Crystal record: ZrRuAl (Cmcm)

The starting structure is a calculated one from the Alexandria database (agm002058208).

How was it computed?
The geometry is from r2SCAN (our DFT code, 500 eV cutoff) under symmetry constraints. Values from the hybrid HSE06 (our DFT code) follow a separate relaxation.

Computing times, on virtual CPUs of a shared AMD EPYC server
Method | k-points | One run
r2SCAN (our DFT code) | 11×11×7 | 69 s on 1 CPU
TM (VASP) | 11×11×7 | not given
r2SCAN+SOC (our DFT code) | 11×11×7 | 89 s on 2 CPUs
HISS (our DFT code) | 9×9×6 | 62 s on 6 CPUs
HSE06 (our DFT code) | 9×9×6 | 84 s on 6 CPUs
PBEsol+DMFT (w2dynamics) | 10×10×6 | not given
One run is the wall time to compute the 6-atom cell from scratch, at fixed geometry with those k-points, plus any analysis of its bands, orbitals and charges, which differs between methods. DMFT's k-points and times are for primitive cells, which can have fewer atoms, and one run covers its bands and all the iterations of its loop.

The plasma energy is the unscreened one, from the bands' slopes on the Fermi surface, which was sampled on a fine grid of its own, and not on the k-mesh. It is not the plasmon's energy, which is shifted by transitions between bands. Among metals that have been measured, Drude fits to optical data mostly come within 10% of such values for simple and noble metals. They are up to about 40% lower for transition metals and their compounds, and lower still for strongly correlated ones. The mean over directions is a root mean square. The resistivity is only the part that phonons cause in a perfect, ordered crystal, by the Boltzmann equation with harmonic phonons and no thermal expansion. In tests, half of 74 compounds measured 1.1 to 2 times r2SCAN's value, or 1.2 to 2.1 times PBEsol's, in part from their defects. A quarter measured more, carbides often several times as much, and a few about a third less than was computed. The mean over directions is the inverse of the mean conductivity, and is near a polycrystal's value. HSE06 tends to make a metal's bands too wide and its moments too large, so a GGA is often nearer to measurement.

Where are the atoms?
The crystal is orthorhombic (Cmcm). Its primitive cell in POSCAR format:
ZrRuAl
1.0
2.0486 -4.6723 0
2.0486 4.6723 0
0 0 5.3727
Al Zr Ru
2 2 2
Direct
0 0 0
0 0 0.5
0.7138 0.2862 0.25
0.2862 0.7138 0.75
0.4094 0.5906 0.25
0.5906 0.4094 0.75

What is known of its stability?
At 0 K, r2SCAN finds no imaginary vibration in a supercell of 192 atoms.

What does the calculation predict?
Property | Method and value
Formation energy (eV/atom) | r2SCAN gives −0.691, HSE06 gives −0.773
Volume per atom (Å³) | r2SCAN gives 17.14, HSE06 gives 16.97
Resistivity from phonons at 300 K (mean over directions), in μΩ cm | r2SCAN gives 26.6
Drude plasma energy (mean over directions), in eV | r2SCAN gives 4.78

It has no band gap in r2SCAN, and the states at the Fermi level are mainly Zr d and Ru d. It has none in HISS or HSE06 either. Dynamical mean-field theory (PBEsol+DMFT in w2dynamics; U = 4.7 eV and J = 0.62 eV on Ru d) describes the paramagnet at 600 K. Such results depend on U and J. The paramagnet is a Fermi liquid. It has a mass enhancement of 1.0 and no large unscreened d moment.